Relaxed structures from a DFT study of interstitial Cu in CeO2 (Fm-3m)

They can include metastable forms and reference structures, such as a clean host or a free molecule. Learned potentials proposed many of the starting structures, and made any amorphous part.

A periodic cell (Ce39CuO78, charge +2, atomic moments summing to 0.9 μB), relaxed in r2SCAN:
118
Lattice="-8.1565 5.4377 8.1565 -8.1565 -8.1565 5.4377 8.1565 5.4377 8.1565" pbc="T T T"
O -1.359 -1.371 1.357
Ce -2.73 -0.01 2.709
O -4.075 -4.075 4.083
O -4.074 -1.36 4.083
O -1.348 -1.361 4.068
O -4.086 1.353 4.09
O -1.387 1.375 4.076
O 1.357 1.366 4.071
Ce -5.438 -5.425 5.411
Ce -2.724 -2.727 5.442
Ce -0.116 0.048 5.435
Ce -2.738 2.734 5.443
Ce 2.718 2.748 5.437
Ce -5.438 -0.009 5.454
O -6.799 -6.788 6.767
O -6.797 -4.08 6.793
O -4.077 -4.079 6.794
O -6.802 -1.364 6.8
O -4.074 -1.363 6.799
O -1.35 -1.358 6.804
O -6.789 1.357 6.807
O -4.083 1.358 6.809
O -1.381 1.37 6.804
O 1.364 1.352 6.788
O -6.793 4.077 6.803
O -4.083 4.077 6.802
O -1.362 4.078 6.795
O 1.355 4.072 6.798
O 4.082 4.075 6.797
Ce -5.437 -2.728 8.143
Ce -2.718 5.428 8.143
Ce -8.154 -5.428 8.158
Ce -8.145 0 8.167
Ce -2.73 -0.002 8.168
Ce -5.437 2.703 8.155
Ce 0.001 2.726 8.157
Ce 2.719 5.429 8.154
O -9.525 -4.066 9.51
O -6.801 -4.075 9.511
O -4.073 -4.081 9.509
O -9.515 -1.36 9.517
O -6.794 -1.366 9.51
O -4.08 -1.368 9.512
O -1.36 -1.36 9.516
O -9.509 1.363 9.524
O -6.799 1.355 9.524
O -4.078 1.354 9.525
O -1.368 1.364 9.525
O 1.355 1.371 9.535
O -6.805 4.073 9.526
O -4.071 4.074 9.526
O -1.359 4.068 9.513
O 1.359 4.075 9.518
O 4.078 4.074 9.517
Ce -5.438 -0.055 10.843
Ce -5.439 5.485 10.757
Ce -8.156 -2.728 10.873
Ce -2.719 -2.729 10.873
Ce -10.867 0.001 10.883
Ce -0.008 0.002 10.882
Ce -8.173 2.712 10.86
Ce -2.703 2.713 10.863
Ce 2.718 2.738 10.896
Ce 0.012 5.427 10.866
O -12.234 -1.359 12.218
O -9.521 -1.368 12.236
O -6.803 -1.379 12.233
O -4.072 -1.381 12.233
O -1.354 -1.366 12.236
O -6.809 1.312 12.227
O -4.066 1.308 12.229
O -9.513 1.356 12.237
O -1.362 1.357 12.236
O 1.356 1.362 12.239
O -1.368 4.078 12.227
O 1.357 4.078 12.24
O -4.083 6.791 12.237
O -1.336 6.814 12.231
O 1.365 6.792 12.247
O -6.736 4.146 12.295
O -4.134 4.132 12.292
Ce -8.195 -0.051 13.598
Ce -2.68 -0.05 13.599
Ce -5.438 2.37 13.598
Ce 0.006 2.709 13.598
Cu -5.434 4.909 13.592
Ce -2.6 5.485 13.594
Ce 0.02 8.172 13.599
O -12.232 -1.35 14.926
O -6.738 4.131 14.893
O -4.137 4.142 14.893
O -1.356 9.516 14.949
O -9.525 -1.372 14.953
O -6.801 -1.381 14.96
O -4.074 -1.379 14.961
O -1.349 -1.374 14.952
O -6.81 1.308 14.969
O -4.066 1.312 14.97
O -9.517 1.355 14.958
O -1.359 1.356 14.959
O -1.369 4.078 14.961
O -4.077 6.798 14.951
O -1.334 6.809 14.959
Ce -10.878 0.009 16.314
Ce -8.173 2.718 16.327
Ce -2.702 2.716 16.329
Ce -2.72 8.164 16.311
Ce -0.001 10.866 16.299
Ce -5.437 -0.051 16.358
Ce -5.437 5.485 16.427
O -9.506 1.372 17.666
O -6.795 1.364 17.674
O -4.079 1.364 17.677
O -6.806 4.082 17.658
O -4.069 4.081 17.658
O -4.074 6.808 17.696
Ce -5.438 2.719 19.038
O -6.799 4.078 20.372

A periodic cell (Ce39CuO78, charge +2, atomic moments summing to 0.9 μB), relaxed in r2SCAN:
118
Lattice="-8.1565 5.4377 8.1565 -8.1565 -8.1565 5.4377 8.1565 5.4377 8.1565" pbc="T T T"
O -1.341 -1.373 1.352
Ce -2.704 -0.007 2.72
O -1.327 -1.394 4.048
O -4.084 1.349 4.043
O -4.049 -4.081 4.065
O -1.359 1.334 4.08
O 1.363 1.344 4.074
O -4.052 -1.374 4.173
Ce -5.462 0.031 5.324
Ce -5.426 -5.444 5.427
Ce -2.666 -2.763 5.389
Ce 0.01 -0.006 5.422
Ce -2.708 2.724 5.43
Ce 2.729 2.695 5.454
O -6.788 -6.83 6.788
O -6.782 -4.127 6.809
O -4.054 -3.985 6.783
O -6.908 -1.397 6.762
O -1.446 -1.375 6.773
O -6.725 1.295 6.807
O -1.307 1.352 6.806
O 1.382 1.351 6.792
O -4.036 1.485 6.75
O -6.785 4.082 6.765
O -1.336 4.088 6.79
O 1.372 4.069 6.797
O 4.09 4.065 6.817
O -4.056 4.162 6.776
O -4.358 -1.066 7.091
Ce -8.303 -0.049 8.102
Ce -5.386 2.879 8.096
Ce -8.157 -5.465 8.155
Ce -5.459 -2.835 8.189
Ce -2.591 0.025 8.182
Ce 0.03 2.731 8.151
Ce 2.735 5.412 8.187
Cu -5.504 0.096 8.252
O -6.716 -1.342 9.444
O -6.666 1.23 9.38
O -4.105 1.271 9.422
O -9.512 -4.094 9.514
O -6.808 -4.095 9.534
O -4.08 -4.13 9.514
O -9.509 -1.386 9.502
O -1.306 -1.352 9.505
O -9.478 1.35 9.504
O -1.345 1.378 9.535
O 1.377 1.356 9.518
O -6.784 4.043 9.498
O -4.052 4.088 9.501
O -1.348 4.084 9.507
O 1.375 4.069 9.509
O -4.03 -1.413 9.639
O 4.094 4.067 9.556
Ce -8.154 -2.74 10.876
Ce -2.705 -2.727 10.882
Ce -10.874 -0.009 10.868
Ce 0.03 -0.003 10.886
Ce -8.14 2.716 10.857
Ce -2.695 2.725 10.877
Ce 2.73 2.701 10.874
Ce -5.433 5.446 10.873
Ce -0.007 5.431 10.856
Ce -5.384 -0.053 11.03
O -9.495 -1.358 12.219
O -6.781 -1.384 12.235
O -1.34 -1.362 12.236
O -12.219 -1.329 12.222
O -9.498 1.36 12.221
O -6.786 1.35 12.197
O -4.05 1.353 12.222
O -1.34 1.36 12.236
O 1.385 1.36 12.241
O -6.791 4.068 12.213
O -4.074 4.064 12.212
O -1.363 4.073 12.213
O 1.371 4.085 12.194
O -4.078 6.773 12.225
O -1.363 6.8 12.218
O 1.343 6.812 12.218
O -4.056 -1.375 12.31
Ce -10.845 -2.691 13.58
Ce -8.145 -0.011 13.592
Ce -2.688 -0.008 13.614
Ce -5.436 2.727 13.588
Ce 0.001 2.711 13.588
Ce -2.741 5.43 13.564
Ce -0.001 8.159 13.571
O -9.505 -1.357 14.94
O -6.788 -1.367 14.945
O -12.223 -1.325 14.947
O -9.497 1.345 14.932
O -6.787 1.357 14.927
O -4.072 1.353 14.936
O -6.839 4.072 14.937
O -4.122 4.071 14.935
O -1.437 4.06 14.931
O -4.064 6.79 14.948
O -1.355 6.788 14.928
O -1.343 9.503 14.944
O -4.059 -1.37 14.97
O -1.346 -1.377 14.956
O -1.347 1.342 14.961
Ce -10.862 -0.003 16.311
Ce -5.429 0.004 16.288
Ce -8.146 2.706 16.305
Ce -2.739 2.689 16.301
Ce -5.434 5.436 16.302
Ce -2.715 8.158 16.309
O -6.802 1.362 17.649
O -9.509 1.353 17.663
O -4.083 1.354 17.654
O -6.774 4.077 17.659
O -4.064 4.076 17.657
O -4.058 6.792 17.664
Ce -5.43 2.744 18.997
O -6.78 4.082 20.384
Ce -8.154 2.721 21.74

A periodic cell (Ce20CuO40, charge +2, net moment 1 μB), relaxed in HSE06:
61
Lattice="-2.7188 5.4377 8.1565 8.1565 5.4377 2.7188 -8.1565 5.4377 -2.7188" pbc="T T T"
O -6.782 6.804 -1.395
Ce -2.701 2.721 -0.002
Ce -5.408 5.433 0.017
Ce 0.005 5.447 0.005
Ce -2.702 8.158 -0.003
O -4.053 4.054 1.345
O -1.31 4.073 1.309
O -1.32 6.787 1.345
O 1.354 6.785 1.34
O -1.37 9.505 1.347
O 1.398 4.096 1.373
O 4.072 4.093 1.368
O -6.653 6.65 1.363
O -3.997 6.79 1.363
O 4.063 6.808 1.404
O -4.102 9.508 1.369
O 1.377 9.514 1.389
Ce 0.03 2.714 2.565
Ce -2.679 5.434 2.717
Ce 2.748 5.434 2.707
Ce -5.289 8.056 2.727
Cu -8.14 8.159 2.715
Ce -0.006 8.161 2.692
Ce -2.734 10.856 2.68
O -7.012 9.274 3.96
O -1.445 4.224 4.077
O 1.377 6.696 4.06
O -3.996 6.802 4.087
O 4.09 6.77 4.081
O 6.783 6.779 4.103
O -1.324 6.916 4.077
O 1.373 9.402 4.094
O -4.135 9.522 4.082
O -1.375 9.625 4.063
O -9.627 9.668 4.069
O -3.989 12.234 4.069
O 1.18 3.843 4.171
O -1.111 12.481 4.19
Ce -0.067 5.583 5.434
Ce 2.757 8.105 5.416
Ce 0.1 10.735 5.435
Ce -2.834 13.7 5.422
Ce -2.724 8.213 5.455
Ce -5.389 10.9 5.471
O -1.148 12.475 6.698
O 1.407 6.692 6.807
O -4.07 6.826 6.805
O -1.34 6.915 6.776
O 1.357 9.402 6.793
O -6.75 9.538 6.767
O -4.057 9.549 6.788
O 4.028 9.516 6.784
O -1.344 9.622 6.81
O 1.478 12.095 6.791
O -6.754 12.25 6.804
O -4.021 12.248 6.782
Ce -2.715 5.447 8.134
Ce 0.039 8.157 8.178
Ce 2.712 10.884 8.153
Ce 0.002 13.604 8.304
O 4.03 9.528 9.507

A periodic cell (Ce20CuO40, charge +1), relaxed in HSE06:
61
Lattice="-2.7188 5.4377 8.1565 8.1565 5.4377 2.7188 -8.1565 5.4377 -2.7188" pbc="T T T"
O -4.083 4.08 -1.351
O -6.793 6.792 -1.371
O -4.083 6.794 -1.355
Ce -2.72 2.716 -0.004
Ce -5.439 5.448 0.014
Ce -2.719 8.156 -0.003
O -1.354 4.08 1.345
O 1.36 4.078 1.342
O -1.354 6.794 1.348
O -1.349 9.516 1.348
O -4.071 4.078 1.361
O 4.067 4.078 1.366
O -6.803 6.811 1.372
O -4.063 6.793 1.363
O 1.354 6.792 1.365
O 4.071 6.795 1.375
O -4.056 9.515 1.364
O 1.359 9.515 1.371
Ce 0.008 2.716 2.611
Ce -2.702 5.426 2.716
Ce 2.717 5.422 2.735
Cu -8.16 8.175 2.714
Ce -5.334 8.154 2.723
Ce -0.012 8.157 2.703
Ce -2.7 10.887 2.719
O -1.337 4.059 4.089
O 1.365 4.072 4.078
O -4.065 6.795 4.076
O -1.357 6.799 4.069
O 1.364 6.807 4.079
O 4.087 6.794 4.085
O 6.803 6.795 4.056
O -9.524 9.512 4.073
O -6.821 9.495 4.061
O -4.074 9.519 4.082
O -1.359 9.505 4.069
O 1.365 9.513 4.079
O -4.089 12.232 4.074
O -1.35 12.238 4.075
Ce 0 5.545 5.435
Ce -2.733 8.157 5.446
Ce 2.733 8.156 5.423
Ce 0 10.776 5.435
Ce -5.454 10.862 5.435
Ce -2.823 13.592 5.429
O -4.086 6.794 6.785
O -1.363 6.808 6.79
O 1.359 6.798 6.802
O -4.085 9.516 6.79
O -1.365 9.514 6.792
O 1.359 9.504 6.8
O 4.073 9.519 6.788
O -4.093 12.23 6.788
O 1.353 12.236 6.795
O -1.35 12.252 6.779
Ce -2.718 10.886 8.137
Ce 0.012 8.157 8.167
Ce 2.7 10.888 8.152
Ce -0.008 13.591 8.258
O 4.056 9.515 9.504
Ce 5.44 10.859 10.853

A periodic cell (Ce20CuO40, charge +2, net moment 1 μB), relaxed in DD-RSH-CAM:
61
Lattice="-2.7188 5.4377 8.1565 8.1565 5.4377 2.7188 -8.1565 5.4377 -2.7188" pbc="T T T"
O -6.796 6.802 -1.393
O -4.051 6.813 -1.351
Ce -2.702 2.721 -0.003
Ce -5.407 5.44 0.026
Ce 0.01 5.445 0.007
Ce -2.703 8.159 -0.003
O -4.046 4.068 1.35
O -1.298 4.072 1.313
O -1.332 6.785 1.346
O -1.354 9.505 1.345
O 1.407 4.093 1.363
O 4.084 4.095 1.367
O -6.661 6.652 1.37
O -4.004 6.807 1.362
O 1.345 6.787 1.35
O 4.05 6.808 1.4
O -4.087 9.525 1.374
O 1.391 9.516 1.387
Ce 0.032 2.704 2.556
Ce -2.678 5.436 2.722
Ce 2.741 5.435 2.706
Ce -5.287 8.064 2.727
Cu -8.14 8.159 2.716
Ce -0.01 8.158 2.692
Ce -2.732 10.863 2.68
O -7.016 9.274 3.962
O -1.443 4.217 4.09
O 1.382 6.7 4.063
O -3.992 6.803 4.08
O 4.081 6.784 4.075
O 6.766 6.781 4.1
O -1.318 6.911 4.075
O 1.365 9.406 4.095
O -4.138 9.518 4.087
O -1.38 9.62 4.062
O -9.619 9.666 4.062
O -3.985 12.237 4.063
O 1.185 3.841 4.157
O -1.108 12.482 4.189
Ce -0.058 5.591 5.432
Ce 2.755 8.113 5.413
Ce 0.09 10.727 5.438
Ce -2.837 13.692 5.423
Ce -2.722 8.205 5.457
Ce -5.391 10.893 5.47
O -1.152 12.477 6.713
O 1.413 6.698 6.808
O -4.077 6.812 6.8
O -1.332 6.912 6.775
O 1.352 9.407 6.794
O -6.733 9.537 6.769
O -4.048 9.534 6.794
O 4.026 9.514 6.79
O -1.349 9.618 6.807
O 1.476 12.1 6.78
O -4.037 12.231 6.777
Ce -2.716 5.441 8.125
Ce 2.712 10.881 8.147
Ce 0.043 8.16 8.178
Ce 0.001 13.614 8.313
O 4.037 9.511 9.508

A periodic cell (Ce20CuO40, charge +1), relaxed in DD-RSH-CAM:
61
Lattice="-2.7188 5.4377 8.1565 8.1565 5.4377 2.7188 -8.1565 5.4377 -2.7188" pbc="T T T"
O -6.796 6.792 -1.375
O -4.087 6.796 -1.354
O -4.085 4.079 -1.347
Ce -2.719 2.717 -0.003
Ce -5.442 5.453 0.02
Ce -2.719 8.156 -0.002
O -1.352 4.078 1.342
O 1.358 4.075 1.339
O -1.35 6.795 1.348
O -1.346 9.519 1.348
O -4.071 4.078 1.364
O 4.065 4.081 1.366
O -6.801 6.811 1.369
O -4.06 6.794 1.365
O 1.358 6.792 1.369
O 4.071 6.8 1.376
O -4.055 9.51 1.365
O 1.362 9.513 1.373
Ce 0.008 2.717 2.607
Ce -2.695 5.42 2.72
Ce 2.714 5.418 2.741
Cu -8.159 8.169 2.714
Ce -5.329 8.154 2.722
Ce -0.013 8.157 2.702
Ce -2.694 10.893 2.721
O -1.341 4.059 4.085
O 1.365 4.073 4.079
O -4.063 6.797 4.075
O -1.354 6.8 4.071
O 1.361 6.808 4.082
O 4.085 6.792 4.087
O 6.804 6.8 4.055
O -9.522 9.513 4.073
O -6.816 9.496 4.065
O -4.069 9.519 4.078
O -1.355 9.503 4.072
O 1.363 9.512 4.082
O -4.092 12.236 4.076
O -1.352 12.237 4.075
Ce 0 5.548 5.435
Ce -2.733 8.157 5.448
Ce 2.733 8.156 5.421
Ce 0 10.771 5.435
Ce -5.461 10.857 5.431
Ce -2.828 13.593 5.429
O -4.085 6.792 6.784
O -1.361 6.81 6.786
O 1.355 6.799 6.8
O -4.085 9.515 6.787
O -1.363 9.513 6.788
O 1.355 9.503 6.798
O 4.068 9.519 6.792
O -4.096 12.231 6.785
O 1.353 12.235 6.796
O -1.353 12.251 6.781
Ce -2.714 10.891 8.13
Ce 2.694 10.893 8.148
Ce 0.014 8.157 8.167
Ce -0.007 13.592 8.262
O 4.055 9.51 9.504
Ce 5.443 10.854 10.847

A periodic cell (Ce20CuO40, charge +3), relaxed in HSE06:
61
Lattice="-2.7188 5.4377 8.1565 8.1565 5.4377 2.7188 -8.1565 5.4377 -2.7188" pbc="T T T"
O -6.806 6.8 -1.366
O -4.113 6.784 -1.348
Ce -2.741 2.734 -0.037
Ce -5.408 5.466 -0.024
Ce -2.742 8.17 -0.037
O -4.144 4.079 1.322
O -1.405 4.109 1.311
O 1.303 4.093 1.26
O -4.083 6.821 1.339
O -1.371 6.784 1.275
O 1.323 6.8 1.293
O -6.782 6.891 1.319
O -4.089 9.548 1.299
O -1.383 9.517 1.366
O 1.37 9.53 1.385
Ce -0.037 2.818 2.611
Ce -0.021 8.072 2.578
Ce -2.73 10.903 2.63
Ce -2.758 5.451 2.701
Ce 2.678 5.451 2.666
Ce -5.389 8.256 2.668
O -1.418 4.106 4.046
O 1.332 4.107 4.006
O -1.397 6.775 4.019
O 1.359 6.776 4.027
O 6.79 6.82 4.023
O -6.784 9.545 4.037
O -4.039 9.53 4.008
O -4.071 12.237 4.027
O -1.386 12.328 4.003
O -4.131 6.8 4.055
O 4.104 6.785 4.053
O -1.278 9.401 4.14
O 1.238 9.403 4.146
O -9.534 9.543 4.077
Ce -0.023 5.428 5.401
Ce -2.846 8.072 5.399
Ce 2.801 8.072 5.402
Cu -0.023 9.004 5.4
Ce -5.444 10.889 5.383
Ce -0.023 11.481 5.401
Ce -2.813 13.693 5.415
O -4.149 6.784 6.749
O -1.283 9.401 6.655
O 1.231 9.404 6.661
O -4.119 12.258 6.744
O -1.405 6.776 6.774
O 1.35 6.778 6.783
O -6.796 9.548 6.772
O -4.057 9.517 6.761
O 3.992 9.529 6.794
O -1.42 12.328 6.764
O 1.34 12.33 6.798
Ce -2.723 5.451 8.136
Ce -2.794 10.904 8.108
Ce -0.025 8.072 8.225
Ce 2.684 10.903 8.171
Ce -0.009 13.694 8.192
O 1.338 9.517 9.436
O 4.044 9.547 9.502
O 1.321 12.258 9.497

A periodic cell (Ce20CuO40, charge +3), relaxed in DD-RSH-CAM:
61
Lattice="-2.7188 5.4377 8.1565 8.1565 5.4377 2.7188 -8.1565 5.4377 -2.7188" pbc="T T T"
O -6.805 6.802 -1.366
O -4.117 6.782 -1.348
Ce -2.742 2.735 -0.037
Ce -5.402 5.469 -0.022
Ce -2.742 8.171 -0.037
O -4.142 4.076 1.326
O -1.407 4.112 1.312
O 1.3 4.092 1.258
O -4.079 6.823 1.34
O -1.367 6.781 1.275
O 1.32 6.802 1.293
O -6.789 6.891 1.322
O -4.09 9.551 1.298
O -1.379 9.514 1.364
O 1.375 9.529 1.386
Ce -0.04 2.822 2.606
Ce -0.018 8.072 2.576
Ce -2.727 10.905 2.624
Ce -2.759 5.452 2.706
Ce 2.672 5.454 2.665
Ce -5.385 8.259 2.664
O -1.418 4.103 4.045
O 1.333 4.104 4.006
O -1.395 6.776 4.02
O 1.358 6.777 4.029
O 6.791 6.823 4.019
O -6.783 9.543 4.037
O -4.038 9.529 4.005
O -4.07 12.239 4.025
O -1.382 12.328 4.01
O -4.131 6.801 4.057
O 4.104 6.782 4.057
O -1.27 9.39 4.144
O -9.533 9.541 4.078
O 1.234 9.392 4.154
Ce -0.023 5.426 5.4
Ce -2.848 8.072 5.396
Ce 2.802 8.072 5.406
Cu -0.023 9.015 5.401
Ce -5.443 10.892 5.377
Ce -0.022 11.488 5.401
Ce -2.817 13.697 5.419
O -1.279 9.39 6.648
O -4.149 6.781 6.745
O 1.224 9.393 6.657
O -4.123 12.261 6.744
O -1.404 6.776 6.772
O 1.348 6.778 6.783
O -4.06 9.514 6.756
O 3.991 9.528 6.798
O -6.795 9.551 6.771
O -1.413 12.328 6.761
O 1.337 12.33 6.792
Ce -2.717 5.452 8.137
Ce -2.801 10.905 8.105
Ce -0.028 8.072 8.226
Ce 2.681 10.906 8.178
Ce -0.005 13.697 8.195
O 1.333 9.513 9.438
O 4.044 9.55 9.503
O 1.32 12.26 9.501

A periodic cell (Ce20CuO40, charge +2, net moment 1 μB), relaxed in DD-RSH-CAM:
61
Lattice="-2.7188 5.4377 8.1565 8.1565 5.4377 2.7188 -8.1565 5.4377 -2.7188" pbc="T T T"
O -6.818 6.794 -1.466
O -4.122 6.795 -1.338
Ce -2.72 2.718 -0.017
Ce -5.437 5.456 -0.008
Ce -2.72 8.153 -0.016
O -6.667 6.812 1.212
O -4.098 4.074 1.309
O 1.338 4.075 1.258
O -1.319 6.796 1.302
O -1.32 9.513 1.307
O -1.389 4.074 1.421
O 4.035 4.075 1.386
O -3.985 6.791 1.395
O 1.377 6.794 1.43
O -3.984 9.522 1.393
O 1.38 9.516 1.433
Ce 0.077 2.714 2.559
Ce -2.719 5.443 2.678
Ce 2.718 5.419 2.711
Cu -8.157 8.154 2.703
Ce -5.311 8.156 2.651
Ce -0.023 8.152 2.69
Ce -2.714 10.87 2.682
O -7.021 9.428 3.846
O 1.498 4.053 3.936
O -1.424 6.781 4.013
O 4.061 6.801 4.024
O -1.425 9.514 4.013
O -3.996 12.23 4.029
O -4.17 6.794 4.095
O 1.329 6.818 4.117
O 6.77 6.797 4.134
O -4.163 9.514 4.096
O 1.329 9.486 4.117
O -9.649 9.495 4.192
O -1.119 3.965 4.295
O -1.138 12.318 4.28
Ce 0 5.604 5.425
Ce -2.76 8.151 5.443
Ce 2.757 8.153 5.403
Ce -0.002 10.704 5.419
Ce -5.445 10.875 5.445
Ce -2.85 13.588 5.474
O 1.118 12.343 6.55
O -1.331 6.821 6.728
O -6.773 9.512 6.708
O -1.333 9.49 6.727
O 4.168 9.514 6.749
O -4.175 12.223 6.732
O -4.063 6.795 6.819
O 1.421 6.792 6.833
O -4.061 9.506 6.818
O 1.425 9.528 6.829
O -1.5 12.254 6.908
Ce -2.722 10.89 8.133
Ce -2.722 16.287 8.132
Ce 0.024 8.158 8.152
Ce 2.716 10.866 8.167
Ce -0.08 13.593 8.288
O 3.981 9.517 9.449
O 1.386 12.233 9.423

A periodic cell (Ce20CuO40, charge +2, atomic moments summing to 0.9 μB), relaxed in r2SCAN:
61
Lattice="-2.7188 5.4377 8.1565 8.1565 5.4377 2.7188 -8.1565 5.4377 -2.7188" pbc="T T T"
O -6.818 6.786 -1.411
O -4.082 4.071 -1.347
O -4.106 6.779 -1.295
Ce -2.734 2.717 0.001
Ce -5.44 5.431 0.011
Ce -0.03 5.433 -0.004
Ce -2.734 8.154 0.001
O -1.384 4.075 1.35
O 1.339 4.083 1.301
O -6.794 6.787 1.319
O -1.362 6.783 1.299
O -1.362 9.528 1.297
O -4.133 4.076 1.363
O 4.05 4.086 1.423
O -4.089 6.79 1.371
O 1.35 6.787 1.421
O 4.073 6.795 1.372
O -4.088 9.517 1.37
O 1.351 9.521 1.414
Ce -0.078 8.158 2.601
Ce -0.03 2.716 2.683
Ce -2.731 5.446 2.715
Ce 2.718 5.436 2.726
Ce 8.13 5.439 2.71
Ce -5.449 8.155 2.699
Ce -2.731 10.864 2.714
O 1.361 4.094 4.037
O -1.459 6.801 3.991
O -1.457 9.508 3.987
O -1.35 4.051 4.081
O -4.152 6.791 4.067
O 4.017 6.793 4.08
O 6.77 6.798 4.066
O -9.549 9.52 4.121
O -6.837 9.488 4.078
O -4.151 9.517 4.067
O -4.036 12.228 4.092
O -1.349 12.257 4.081
O 1.157 6.907 4.276
O 1.172 9.419 4.262
Ce -0.018 5.289 5.441
Ce -2.862 8.151 5.359
Cu -0.014 8.153 5.441
Ce -5.455 10.881 5.444
Ce -0.013 11.018 5.436
Ce 2.832 8.155 5.518
Ce -2.739 13.59 5.458
O -1.202 6.887 6.616
O -1.187 9.399 6.601
O -4.054 6.793 6.795
O -4.047 9.514 6.796
O 4.122 9.517 6.81
O -4.099 12.227 6.79
O -1.393 12.212 6.839
O 1.32 12.255 6.796
O 1.426 6.798 6.891
O 1.429 9.505 6.887
Ce 2.7 10.861 8.162
Ce 0 13.589 8.193
Ce 0.047 8.149 8.278
O 4.059 9.517 9.507

A periodic cell (Ce20CuO40, charge +2, atomic moments summing to 0.9 μB), relaxed in r2SCAN:
61
Lattice="-2.7188 5.4377 8.1565 8.1565 5.4377 2.7188 -8.1565 5.4377 -2.7188" pbc="T T T"
O -6.784 6.79 -1.402
O -4.086 6.79 -1.339
Ce -2.718 2.717 0.016
Ce -5.431 5.444 0.018
Ce -0.004 5.445 0.012
Ce -2.718 8.154 0.015
Ce -0.005 10.864 0.012
O 1.373 4.079 1.315
O -6.703 6.798 1.293
O -4.066 4.071 1.363
O -1.356 4.076 1.415
O 4.069 4.079 1.378
O -4.014 6.779 1.387
O -1.349 6.789 1.37
O 1.348 6.79 1.434
O -4.015 9.524 1.387
O -1.349 9.516 1.369
O 1.348 9.516 1.432
Ce 0.081 2.717 2.606
Ce -2.708 5.43 2.721
Ce 2.725 5.423 2.737
Ce -5.316 8.149 2.671
Cu -8.153 8.155 2.736
Ce -0.02 8.155 2.73
Ce -2.712 10.873 2.719
O -6.992 9.401 3.908
O 1.45 4.067 4.01
O -4.13 6.785 4.099
O -1.399 6.787 4.075
O 1.358 6.818 4.117
O 4.091 6.795 4.083
O 6.798 6.792 4.139
O -4.136 9.52 4.098
O -1.401 9.532 4.076
O 1.359 9.488 4.118
O -4.017 12.224 4.087
O -9.607 9.508 4.175
O -1.175 3.982 4.266
O -1.161 12.346 4.281
Ce 2.756 8.152 5.438
Ce -0.002 5.581 5.45
Ce -2.754 8.154 5.467
Ce 0.003 10.727 5.455
Ce -5.442 10.87 5.467
Ce -2.837 13.595 5.515
O 1.178 12.327 6.64
O -4.091 6.798 6.824
O -1.357 6.819 6.787
O 1.402 6.777 6.83
O -6.798 9.515 6.767
O -4.088 9.511 6.821
O -1.357 9.488 6.787
O 1.401 9.521 6.83
O 4.133 9.521 6.806
O -4.139 12.22 6.799
O -1.447 12.238 6.897
Ce 0.02 8.152 8.177
Ce 2.711 10.877 8.184
Ce -0.078 13.589 8.3
O 4.016 9.527 9.518
O 1.357 12.231 9.492
